Relaxed structures: Hf4Co7Ge6

The amount of Zr in Hf4Co7Ge6 was varied, by putting it in place of one Hf atom in cells of 34 and 17 atoms. In each cell the atoms and the lattice relaxed.

Zr substituting for Hf in Hf4Co7Ge6 (Im-3m), 12.5% Zr, relaxed in PBE (VASP):
{"group": "R-3m", "cell": {"a": 11.098, "c": 13.576}, "sites": [["Co", "6c", 0, 0, 0.2496], ["Co", "18f", 0, 0.2512, 0], ["Co", "18g", 0, 0.2496, 0.5], ["Ge", "18h", 0.1057, 0.2113, 0.6442], ["Ge", "18h", 0.1063, 0.2125, 0.144], ["Hf", "3b", 0, 0, 0.5], ["Hf", "9d", 0, 0.5, 0.5], ["Hf", "9e", 0, 0.5, 0], ["Zr", "3a", 0, 0, 0]]}

Zr substituting for Hf in Hf4Co7Ge6 (Im-3m), 25% Zr, relaxed in PBE (VASP):
{"group": "R-3m", "cell": {"a": 11.11, "c": 6.788}, "sites": [["Co", "3a", 0, 0, 0], ["Co", "18g", 0, 0.2507, 0.5], ["Ge", "18h", 0.106, 0.2121, 0.2118], ["Hf", "9d", 0, 0.5, 0.5], ["Zr", "3b", 0, 0, 0.5]]}
